Orthorhombic PbFeO2 from first principles

This crystal was modelled from BaNiO2 (Cmcm) by replacing Ba by Pb, then replacing Ni by Fe.

The geometry is from r2SCAN (our DFT code, 500 eV cutoff) under symmetry constraints. Single-point runs followed with the hybrid HISS (our DFT code). Values from PBEsol (our DFT code) and the machine-learned potential MACE-MPA-0 follow a separate relaxation.

Computing times, on virtual CPUs of a shared AMD EPYC server
Method | k-points | One run
r2SCAN (our DFT code) | 8×8×7 | 3 min on 1 CPU
r2SCAN (VASP) | 8×8×7 | not given
PBEsol (our DFT code) | 8×8×7 | 75 s on 1 CPU
r2SCAN (our DFT code, second run) | 8×8×7 | 2.1 min on 2 CPUs
HISS (our DFT code) | 4×4×4 | 3.7 min on 2 CPUs
HSE06 (our DFT code) | 8×8×7 | 4.7 min on 16 CPUs
MACE-MPA-0 | n/a | under 1 s on 1 CPU
PBEsol+DMFT (w2dynamics) | 8×8×8 | not given
One run is the wall time to compute the 8-atom cell from scratch, at fixed geometry with those k-points, plus any analysis of its bands, orbitals and charges, which differs between methods. DMFT's k-points and times are for primitive cells, which can have fewer atoms, and one run covers its bands and all the iterations of its loop.

A machine-learned potential finds that this structure, once disturbed, distorts and gains at least 122 meV per atom. r2SCAN tends to overstate a metal's moments. r2SCAN often misses the gap of magnetic compounds like this one. HISS is a doubly range-separated hybrid on PBE, with exact exchange only at middle range. The density of states is a broadened average over interpolated bands, and can be 20% or more from the value at the Fermi level itself. Bulk PbFeO2 was computed with parallel spins. At its relaxed geometry under PBEsol, the lower of two antiparallel starts ends within 15 meV per magnetic atom, so the true order is left open. That test may not hold for r2SCAN, which finds much larger moments.

data_PbFeO2
_symmetry_space_group_name_H-M 'Cmcm'
_symmetry_Int_Tables_number 63
_cell_length_a 5.803
_cell_length_b 9.036
_cell_length_c 5.037
_cell_angle_alpha 90
_cell_angle_beta 90
_cell_angle_gamma 90
loop_
_atom_site_label
_atom_site_fract_x
_atom_site_fract_y
_atom_site_fract_z
O1 0.2715 0.4489 0.25
Fe1 0 0 0
Pb1 0 0.6412 0.25

Property | r2SCAN | PBEsol | MACE-MPA-0 | HISS
Formation energy (eV/atom) | −1.054 | −0.937 | n/a | n/a
Spin moment per atom (μB) | 0.69 | 0.55 | n/a | 0.50
Volume per atom (Å³) | 16.51 | 15.40 | 19.24 | n/a
Density of states at E_F (states/eV per atom) | 0.30 | 0.80 | n/a | n/a
Highest phonon at Γ (cm⁻¹) | n/a | 582 | 504 | n/a

It has no band gap in r2SCAN. Dynamical mean-field theory (PBEsol+DMFT in w2dynamics; U = 7.2 eV and J = 0.82 eV on Fe d; a static U of 8 eV on O p) describes the paramagnet at 600 K. Such results depend on U and J, and some true Mott insulators stay metals. The paramagnet is a bad metal, in which d electrons of Fe scatter too strongly to form quasiparticles, so it has no mass enhancement. It has unscreened d moments of up to 3.7 μB.

At 0 K, PBEsol finds it unstable, with imaginary vibration at the zone centre (down to 251i cm⁻¹).